TlCoZrF7 (Cmcm)

The starting structure is that of TlMnZrF7 (Cmcm), with Mn replaced by Co.

Method
VASP relaxed the atoms and the lattice in PBE+U, with PBE PAW potentials (F, Co, Zr_sv, Tl_d), a 520 eV cutoff, Gaussian smearing of 0.05 eV, U = 3.32 eV on Co d and 4×4×3 k-points along the computed cell's own vectors. r2SCAN was run once at that geometry, with no U, from the same starting spins. The spins are collinear and spin–orbit coupling is left out, so no moment has an orbital part. An atom's moment is the part within a sphere round it, so the atoms' moments needn't add up to the cell's. In a test, such moments on V to Ni lay typically 0.2 to 0.4 μB from measured ordered moments. In a test, a search of spin orders like the one below ended with antiparallel spins for three in four known antiferromagnets, and with parallel ones for seven in eight ferromagnets.

Computing times, on virtual CPUs of a shared Intel Xeon server
Method | k-points | Work | Runs | Total CPU time
PBE+U (VASP) | 4×4×3 | 1 cell of 20 atoms, relaxed | 4 | 1.7 h
r2SCAN (VASP) | 4×4×3 | 1 cell of 20 atoms, fixed geometry | 1 | 72 min
A total includes any relaxation, mostly from another method's geometry, and further runs for band edges, spin states, other properties or references, whose cells and meshes can differ.

The PBE+U formation energy is against the pure elements, each relaxed by the same method but with no U on Co. It includes the fitted corrections of Wang et al. (2021) that the Materials Project uses: −0.462 eV for each F and −1.638 eV for each Co. In a test on known compounds, such values lay typically 0.05 eV per atom from measured enthalpies, and over 0.18 in one case of ten. It doesn't show whether the crystal is stable against other compounds.

Structure
The crystal is orthorhombic (Cmcm). Its 20-atom cell in JSON:
{"lattice_angstrom": [[3.304, -5.5005, 0.0], [3.304, 5.5005, 0.0], [0.0, 0.0, 8.2977]], "species": ["F", "F", "F", "F", "F", "F", "F", "F", "F", "F", "F", "F", "F", "F", "Co", "Co", "Zr", "Zr", "Tl", "Tl"], "fractional": [[0.4508, 0.1653, 0.75], [0.8047, 0.1953, 0.495], [0.4649, 0.1581, 0.25], [0.8419, 0.5351, 0.25], [0.5351, 0.8419, 0.75], [0.1953, 0.8047, 0.505], [0.1953, 0.8047, 0.995], [0.0007, 0.9993, 0.75], [0.1653, 0.4508, 0.25], [0.8047, 0.1953, 0.005], [0.9993, 0.0007, 0.25], [0.1581, 0.4649, 0.75], [0.8347, 0.5492, 0.75], [0.5492, 0.8347, 0.25], [0.8087, 0.1913, 0.75], [0.1913, 0.8087, 0.25], [0.1885, 0.8115, 0.75], [0.8115, 0.1885, 0.25], [0.5, 0.5, 0.5], [0.5, 0.5, 0.0]]}

Spin moments in μB, in the same order of atoms:
PBE+U: 0.02 0.02 0.03 0.03 0.03 0.02 0.02 0.02 0.02 0.02 0.02 0.03 0.02 0.02 2.80 2.80 0.02 0.02 0.00 0.00
r2SCAN: 0.03 0.02 0.03 0.03 0.03 0.02 0.02 0.03 0.03 0.02 0.03 0.03 0.03 0.03 2.77 2.77 0.01 0.01 0.00 0.00

Results
Property | Method and value
Net spin moment of the 20-atom cell | PBE+U gives 6.00 μB, r2SCAN gives 6.00 μB
Formation energy | PBE+U gives −3.180 eV/atom
Volume | PBE+U gives 15.08 Å³ per atom

In PBE+U the state given has parallel spins, and a gap at the computed k-points. Its spins started with sizes of 4 μB on Co. The crystal was first relaxed from a start with parallel spins, and one other pattern of signs was then tried at that geometry. The first state is the one given. The other had antiparallel spins that cancel, and lay within 1 meV per atom of Co of it, above or below. So small a difference leaves the true order open. The relaxation kept the symmetry of the atoms and their starting spins. Any distortions of under 0.02 Å were then averaged out.